Relaxed structures: MgCoO2

One point defect at a time was put into MgCoO2: Co-on-Mg antisite; Co vacancy. The perfect cell has 32 atoms. Its lattice was held, and the atoms relaxed.

A neutral Co-on-Mg antisite in MgCoO2 (Pmn21), 32-atom cell, spin-polarized, not the ground state, relaxed in PBE:
32
Lattice="0 5.6649 5.1919 0 -5.6649 5.1919 6.562 0 5.1919" pbc="T T T"
O 0.005 0.468 0.619
Co 0.024 0.468 2.612
O 1.641 -0.478 3.243
O 0.004 2.369 3.194
Co 4.921 -0.461 5.209
Mg 0.015 2.379 5.188
Mg 3.266 2.379 5.188
Co 1.641 -0.461 5.254
O 1.641 -2.368 5.761
O 3.286 0.487 5.813
O 1.641 3.297 5.826
Co 3.257 -5.197 7.804
Co 1.641 -2.365 7.75
Mg 4.921 -2.358 7.781
Co 3.289 0.452 7.805
Mg 1.641 3.295 7.813
Mg 4.922 3.307 7.781
O 3.277 -3.296 8.386
O 6.554 -3.3 8.398
O 1.641 -0.482 8.403
O 4.932 -0.47 8.406
O 3.289 2.365 8.398
Mg 6.551 -3.308 10.387
Co 1.641 -0.482 10.393
Co 4.922 -0.461 10.401
Mg 3.292 2.357 10.387
O 4.916 -2.369 10.983
O 3.276 0.468 11.003
O 6.557 0.487 11.005
O 4.927 3.296 10.983
Co 6.554 0.452 12.997
O 4.911 -0.47 13.598

A neutral Co vacancy in MgCoO2 (Pmn21), 32-atom cell, spin-polarized, not the ground state, relaxed in PBE:
31
Lattice="0 5.6649 5.1919 0 -5.6649 5.1919 6.562 0 5.1919" pbc="T T T"
Co 0.015 0.465 2.631
O 1.641 -0.483 3.24
Mg 0.003 -3.311 5.199
Co 4.972 -0.477 5.216
Mg 0.011 2.37 5.199
Mg 3.27 2.37 5.199
Co 1.641 -0.49 5.268
O 1.641 -2.397 5.806
O 3.313 0.438 5.765
O 1.641 3.078 5.841
O 6.303 0.584 5.964
Mg 1.641 3.284 7.734
Co 3.266 -5.2 7.822
Mg 1.641 -2.35 7.832
Mg 4.916 -2.365 7.78
Co 0.001 0.483 7.755
Co 3.28 0.483 7.755
Mg 4.927 3.3 7.78
O 1.641 -0.397 8.054
O 3.29 -3.305 8.394
O 6.539 -3.316 8.403
O 4.892 -0.452 8.435
O 3.304 2.349 8.403
O 6.553 2.36 8.394
Co 4.871 -0.477 10.408
Mg 3.278 2.354 10.391
O 4.925 -2.334 10.977
O 6.53 0.438 10.957
O 4.918 3.331 10.977
O 3.54 0.584 11.156
O 4.951 -0.452 13.627
